Relaxed structures: SrMgVO4

Hydrostatic pressure was applied to SrMgVO4. The atoms and the lattice relaxed at each pressure.

SrMgVO4 (I4mm), at 5 GPa, spin-polarized, relaxed in PBE:
{"group": "I4mm", "cell": {"a": 3.717, "c": 11.946}, "sites": [["Mg", "2a", 0, 0, 0.6526], ["O", "2a", 0, 0, 0.1603], ["O", "2a", 0, 0, 0.8205], ["O", "4b", 0, 0.5, 0.0046], ["Sr", "2a", 0, 0, 0.3514], ["V", "2a", 0, 0, 0.0059]]}

SrMgVO4 (I4mm), at 10 GPa, spin-polarized, relaxed in PBE:
{"group": "I4mm", "cell": {"a": 3.685, "c": 11.8}, "sites": [["Mg", "2a", 0, 0, 0.6515], ["O", "2a", 0, 0, 0.161], ["O", "2a", 0, 0, 0.8209], ["O", "4b", 0, 0.5, 0.005], ["Sr", "2a", 0, 0, 0.3517], ["V", "2a", 0, 0, 0.005]]}

SrMgVO4 (I4mm), at 15 GPa, spin-polarized, relaxed in PBE:
{"group": "I4mm", "cell": {"a": 3.657, "c": 11.678}, "sites": [["Mg", "2a", 0, 0, 0.6506], ["O", "2a", 0, 0, 0.1616], ["O", "2a", 0, 0, 0.821], ["O", "4b", 0, 0.5, 0.0053], ["Sr", "2a", 0, 0, 0.3519], ["V", "2a", 0, 0, 0.0043]]}
